Relaxed structures from a DFT study of As on Al's site in AlN (P63mc); neutral

They can include metastable forms, forms that only their symmetry keeps from distorting, and reference structures, such as a clean host or a free molecule. Many lattices were held, and may come from another functional.

A supercell with the defect (35 Al, 1 As and 36 N atoms), relaxed in r2SCAN:
72
Lattice="9.3154 0 0 4.6577 8.0673 0 0 0 9.952" pbc="T T T"
As 9.316 1.793 0.013
Al 4.658 4.482 0.015
Al 9.316 7.171 0.016
N 3.084 1.78 1.888
N 6.227 1.78 1.888
N 4.655 4.48 1.906
N 7.779 4.469 1.888
N 10.847 4.469 1.888
N 6.208 7.191 1.888
N 9.313 7.169 1.904
N 12.419 7.191 1.888
Al 4.658 0.899 2.485
Al 3.094 3.579 2.488
Al 6.221 3.579 2.487
Al 4.658 6.287 2.488
Al 7.761 6.273 2.485
Al 10.87 6.273 2.485
Al 1.579 0.881 2.617
Al 7.736 0.881 2.617
Al 9.315 3.616 2.617
N 9.313 1.791 2.685
N 4.66 0.902 4.377
N 3.107 3.587 4.384
N 6.213 3.587 4.384
N 4.66 6.278 4.384
N 7.762 6.275 4.377
N 10.874 6.275 4.377
N 1.657 0.84 4.505
N 7.663 0.84 4.505
N 9.318 3.706 4.506
Al 9.316 1.793 4.728
Al 3.138 1.798 5.003
Al 6.178 1.798 5.003
Al 4.658 4.482 4.971
Al 7.742 4.508 5.003
Al 10.889 4.508 5.003
Al 6.223 7.14 5.003
Al 12.409 7.14 5.003
Al 9.316 7.171 4.964
N 9.313 1.791 6.755
N 3.128 1.808 6.889
N 6.182 1.807 6.889
N 4.655 4.48 6.877
N 7.733 4.493 6.889
N 10.893 4.494 6.889
N 6.206 7.138 6.889
N 12.42 7.138 6.889
N 9.313 7.169 6.873
Al 1.539 0.904 7.316
Al 7.776 0.904 7.316
Al 9.315 3.57 7.316
Al 4.658 0.894 7.472
Al 3.113 3.59 7.472
Al 6.202 3.59 7.472
Al 4.658 6.265 7.472
Al 7.765 6.276 7.472
Al 10.866 6.276 7.472
N 1.557 0.898 9.235
N 7.764 0.898 9.235
N 9.318 3.589 9.235
N 4.66 0.893 9.372
N 3.108 3.588 9.373
N 6.212 3.588 9.373
N 4.66 6.276 9.373
N 7.77 6.28 9.372
N 10.865 6.28 9.372
Al 3.106 1.796 9.944
Al 6.21 1.796 9.944
Al 7.76 4.481 9.944
Al 10.871 4.481 9.944
Al 6.208 7.169 9.944
Al 12.423 7.17 9.944

A supercell with the defect (95 Al, 1 As and 96 N atoms), relaxed in r2SCAN:
192
Lattice="12.4205 0 0 6.2102 10.7565 0 0 0 14.928" pbc="T T T"
Al 3.11 1.799 0.005
Al 6.21 1.792 0.001
Al 9.311 1.799 0.005
As 12.421 1.793 0.038
Al 4.656 4.481 0.006
Al 7.765 4.481 0.006
Al 10.86 4.483 0.006
Al 13.981 4.483 0.006
Al 6.21 7.173 0.006
Al 9.316 7.171 0.002
Al 12.421 7.171 0.007
Al 15.525 7.171 0.002
Al 7.76 9.852 0.006
Al 10.868 9.86 0.007
Al 13.974 9.861 0.007
Al 17.081 9.853 0.006
N 3.084 1.782 1.9
N 6.21 1.792 1.897
N 9.336 1.782 1.9
N 4.649 4.477 1.904
N 7.771 4.477 1.904
N 10.887 4.468 1.901
N 13.953 4.468 1.9
N 6.21 7.18 1.904
N 9.316 7.171 1.897
N 12.42 7.169 1.903
N 15.524 7.171 1.897
N 7.761 9.883 1.901
N 10.866 9.86 1.903
N 13.974 9.86 1.903
N 17.08 9.883 1.9
Al 4.656 0.898 2.497
Al 7.765 0.898 2.497
Al 3.092 3.578 2.505
Al 6.21 3.585 2.493
Al 9.329 3.578 2.505
Al 4.657 6.275 2.493
Al 7.764 6.275 2.493
Al 10.868 6.272 2.497
Al 13.973 6.272 2.497
Al 6.21 8.98 2.505
Al 9.313 8.965 2.497
Al 12.421 8.964 2.497
Al 15.528 8.965 2.497
Al 1.578 0.882 2.636
Al 10.843 0.882 2.635
Al 12.421 3.615 2.636
N 12.42 1.792 2.699
N 4.673 0.899 4.392
N 7.749 0.899 4.392
N 3.104 3.585 4.403
N 6.211 3.587 4.39
N 9.318 3.585 4.404
N 4.659 6.275 4.39
N 7.762 6.275 4.39
N 10.859 6.286 4.392
N 13.983 6.286 4.392
N 6.211 8.966 4.404
N 9.321 8.95 4.392
N 12.421 8.964 4.392
N 15.521 8.95 4.392
N 1.658 0.836 4.519
N 10.763 0.836 4.519
N 12.421 3.707 4.519
Al 12.421 1.793 4.77
Al 3.139 1.794 5.03
Al 6.21 1.794 4.985
Al 9.281 1.794 5.03
Al 4.66 4.483 4.983
Al 7.761 4.483 4.983
Al 10.85 4.511 5.03
Al 13.991 4.511 5.03
Al 6.21 7.169 4.983
Al 9.314 7.17 4.985
Al 12.42 7.169 4.981
Al 15.527 7.17 4.985
Al 7.779 9.83 5.03
Al 17.062 9.83 5.03
Al 10.867 9.861 4.981
Al 13.974 9.861 4.981
N 12.42 1.792 6.823
N 3.128 1.804 6.915
N 6.21 1.794 6.884
N 9.291 1.804 6.915
N 4.664 4.485 6.881
N 7.756 4.485 6.881
N 10.846 4.496 6.915
N 13.995 4.496 6.915
N 6.21 7.163 6.881
N 9.314 7.17 6.884
N 12.42 7.171 6.881
N 15.526 7.17 6.884
N 7.764 9.833 6.915
N 17.076 9.833 6.915
N 10.868 9.86 6.881
N 13.972 9.86 6.881
Al 1.541 0.903 7.417
Al 10.879 0.903 7.417
Al 12.421 3.572 7.417
Al 4.666 0.893 7.479
Al 7.755 0.893 7.479
Al 3.118 3.593 7.482
Al 6.21 3.586 7.472
Al 9.303 3.593 7.482
Al 4.658 6.274 7.472
Al 7.762 6.274 7.472
Al 10.867 6.283 7.479
Al 13.975 6.283 7.479
Al 6.21 8.949 7.482
Al 9.322 8.958 7.479
Al 12.421 8.964 7.467
Al 15.519 8.958 7.479
N 1.558 0.894 9.34
N 10.863 0.894 9.341
N 12.421 3.592 9.34
N 4.667 0.891 9.374
N 7.754 0.891 9.374
N 3.116 3.592 9.372
N 6.211 3.586 9.373
N 9.306 3.592 9.372
N 4.658 6.275 9.373
N 7.763 6.275 9.373
N 10.869 6.286 9.374
N 13.973 6.286 9.374
N 6.211 8.952 9.372
N 9.325 8.959 9.374
N 12.421 8.964 9.368
N 15.517 8.959 9.374
Al 3.11 1.793 9.924
Al 9.311 1.793 9.924
Al 12.421 1.793 9.887
Al 10.866 4.485 9.924
Al 13.976 4.485 9.924
Al 7.765 9.856 9.924
Al 17.076 9.856 9.924
Al 6.21 1.793 9.961
Al 4.661 4.484 9.961
Al 7.76 4.484 9.961
Al 6.21 7.167 9.961
Al 9.315 7.171 9.961
Al 12.421 7.175 9.959
Al 15.526 7.171 9.961
Al 10.872 9.858 9.959
Al 13.969 9.858 9.959
N 3.112 1.797 11.826
N 9.307 1.797 11.826
N 12.42 1.792 11.787
N 10.86 4.486 11.826
N 13.98 4.486 11.826
N 7.763 9.851 11.826
N 17.078 9.851 11.826
N 6.21 1.794 11.862
N 4.66 4.483 11.861
N 7.76 4.483 11.861
N 6.21 7.168 11.86
N 9.314 7.17 11.861
N 12.42 7.172 11.858
N 15.526 7.17 11.861
N 10.869 9.859 11.858
N 13.972 9.859 11.858
Al 1.554 0.896 12.338
Al 10.867 0.896 12.338
Al 12.42 3.587 12.338
Al 4.655 0.897 12.435
Al 7.766 0.897 12.435
Al 3.104 3.585 12.425
Al 6.21 3.586 12.447
Al 9.317 3.585 12.425
Al 4.658 6.274 12.447
Al 7.762 6.274 12.447
Al 10.869 6.272 12.435
Al 13.972 6.272 12.435
Al 6.21 8.965 12.425
Al 9.314 8.966 12.435
Al 12.421 8.964 12.446
Al 15.528 8.966 12.435
N 1.556 0.895 14.234
N 10.866 0.895 14.234
N 12.421 3.589 14.234
N 4.65 0.897 14.339
N 7.772 0.897 14.339
N 3.098 3.582 14.334
N 6.211 3.586 14.345
N 9.323 3.582 14.334
N 4.658 6.275 14.346
N 7.764 6.275 14.346
N 10.872 6.268 14.339
N 13.97 6.268 14.339
N 6.211 8.972 14.334
N 9.312 8.971 14.339
N 12.421 8.964 14.346
N 15.531 8.971 14.339

A supercell with the defect (35 Al, 1 As and 36 N atoms), relaxed in HSE06 with r2SCAN's correction to the forces for the k-mesh:
72
Lattice="9.3133 0 0 4.6567 8.0656 0 0 0 9.9491" pbc="T T T"
As 9.314 1.793 0.009
Al 4.657 4.481 0.016
Al 9.314 7.17 0.016
N 3.082 1.779 1.886
N 6.226 1.78 1.886
N 4.654 4.479 1.906
N 7.778 4.467 1.887
N 10.844 4.467 1.886
N 6.206 7.189 1.886
N 9.311 7.167 1.904
N 12.416 7.19 1.886
Al 4.657 0.899 2.484
Al 3.093 3.578 2.486
Al 6.22 3.578 2.486
Al 4.657 6.286 2.486
Al 7.759 6.272 2.484
Al 10.868 6.272 2.484
Al 1.578 0.881 2.617
Al 7.736 0.881 2.617
Al 9.313 3.614 2.617
N 9.311 1.79 2.696
N 4.659 0.902 4.376
N 3.107 3.587 4.383
N 6.212 3.587 4.383
N 4.659 6.276 4.383
N 7.76 6.273 4.376
N 10.872 6.274 4.375
N 1.659 0.839 4.506
N 7.66 0.839 4.506
N 9.316 3.707 4.506
Al 9.314 1.793 4.725
Al 3.138 1.798 5.002
Al 6.176 1.798 5.002
Al 4.657 4.481 4.969
Al 7.74 4.507 5.002
Al 10.887 4.507 5.002
Al 6.221 7.138 5.002
Al 12.406 7.138 5.002
Al 9.314 7.17 4.962
N 9.311 1.79 6.752
N 3.128 1.807 6.888
N 6.181 1.807 6.888
N 4.654 4.479 6.874
N 7.732 4.492 6.888
N 10.89 4.493 6.888
N 6.205 7.137 6.888
N 12.417 7.137 6.888
N 9.311 7.167 6.871
Al 1.538 0.904 7.312
Al 7.776 0.904 7.312
Al 9.313 3.568 7.312
Al 4.656 0.893 7.47
Al 3.113 3.59 7.47
Al 6.2 3.589 7.47
Al 4.657 6.263 7.47
Al 7.764 6.274 7.47
Al 10.863 6.275 7.47
N 1.544 0.905 9.234
N 7.774 0.905 9.234
N 9.316 3.574 9.234
N 4.659 0.893 9.37
N 3.108 3.588 9.37
N 6.211 3.588 9.37
N 4.659 6.275 9.37
N 7.769 6.279 9.37
N 10.863 6.279 9.37
Al 3.103 1.796 9.941
Al 6.211 1.796 9.94
Al 7.76 4.479 9.941
Al 10.868 4.479 9.941
Al 6.206 7.169 9.94
Al 12.422 7.169 9.94

A supercell with the defect (35 Al, 1 As and 36 N atoms), relaxed in PBEsol with r2SCAN's correction to the forces for the k-mesh:
72
Lattice="9.3391 0 0 4.6695 8.0879 0 0 0 9.9644" pbc="T T T"
As 9.34 1.797 0.035
Al 4.67 4.494 0.015
Al 9.339 7.189 0.015
N 3.093 1.785 1.89
N 6.241 1.785 1.89
N 4.667 4.491 1.91
N 7.798 4.48 1.891
N 10.876 4.481 1.89
N 6.223 7.208 1.89
N 9.336 7.187 1.908
N 12.45 7.208 1.89
Al 4.669 0.901 2.486
Al 3.103 3.589 2.488
Al 6.236 3.588 2.488
Al 4.669 6.303 2.488
Al 7.78 6.289 2.486
Al 10.898 6.289 2.486
Al 1.588 0.88 2.616
Al 7.751 0.881 2.615
Al 9.339 3.631 2.616
N 9.337 1.795 2.667
N 4.672 0.904 4.383
N 3.115 3.597 4.39
N 6.23 3.597 4.39
N 4.673 6.294 4.39
N 7.782 6.291 4.383
N 10.902 6.292 4.383
N 1.658 0.845 4.51
N 7.687 0.845 4.51
N 9.342 3.711 4.51
Al 9.34 1.798 4.742
Al 3.147 1.804 5.009
Al 6.193 1.804 5.009
Al 4.67 4.494 4.976
Al 7.761 4.519 5.009
Al 10.918 4.519 5.009
Al 6.237 7.158 5.009
Al 9.34 7.19 4.969
Al 12.442 7.158 5.009
N 9.336 1.795 6.764
N 3.136 1.812 6.899
N 6.198 1.812 6.899
N 4.667 4.491 6.885
N 7.753 4.504 6.9
N 10.92 4.504 6.9
N 6.222 7.157 6.899
N 9.336 7.187 6.882
N 12.452 7.156 6.899
Al 1.543 0.906 7.329
Al 7.796 0.906 7.329
Al 9.339 3.579 7.33
Al 4.669 0.895 7.481
Al 3.122 3.6 7.482
Al 6.217 3.599 7.482
Al 4.669 6.281 7.482
Al 7.785 6.292 7.482
Al 10.892 6.292 7.481
N 1.567 0.898 9.251
N 7.778 0.897 9.252
N 9.342 3.604 9.252
N 4.672 0.894 9.385
N 3.117 3.598 9.386
N 6.228 3.598 9.386
N 4.672 6.292 9.386
N 7.791 6.296 9.385
N 10.893 6.296 9.385
Al 3.115 1.8 9.954
Al 6.226 1.799 9.954
Al 7.781 4.493 9.955
Al 10.898 4.493 9.954
Al 6.225 7.188 9.954
Al 12.454 7.188 9.954
